Relaxed structures: FeSe2

In FeSe2, every Fe atom was replaced by Cu or Ru. Each began in the structure of FeSe2, and the atoms and the lattice relaxed within its symmetry.

FeSe2 (Pnnm), relaxed in LDA (SIESTA):
{"group": "Pnnm", "cell": {"a": 4.791, "b": 5.683, "c": 3.514}, "sites": [["Fe", "2a", 0, 0, 0], ["Se", "4g", 0.2214, 0.3648, 0]]}

CuSe2 (Pnnm), relaxed in PBEsol (VASP):
{"group": "Pnnm", "cell": {"a": 4.985, "b": 6.1, "c": 3.721}, "sites": [["Cu", "2a", 0, 0, 0], ["Se", "4g", 0.1888, 0.3828, 0]]}

CuSe2 (Pnnm), relaxed in LDA (GPAW):
{"group": "Pnnm", "cell": {"a": 4.932, "b": 6.042, "c": 3.681}, "sites": [["Cu", "2a", 0, 0, 0], ["Se", "4g", 0.19, 0.3819, 0]]}

RuSe2 (Pnnm), relaxed in LDA (GPAW):
{"group": "Pnnm", "cell": {"a": 4.812, "b": 5.898, "c": 3.719}, "sites": [["Ru", "2a", 0, 0, 0], ["Se", "4g", 0.212, 0.3724, 0]]}

RuSe2 (Pnnm), held on the lattice of FeSe2, relaxed in LDA (GPAW):
{"group": "Pnnm", "cell": {"a": 4.688, "b": 5.647, "c": 3.516}, "sites": [["Ru", "2a", 0, 0, 0], ["Se", "4g", 0.2057, 0.3737, 0]]}
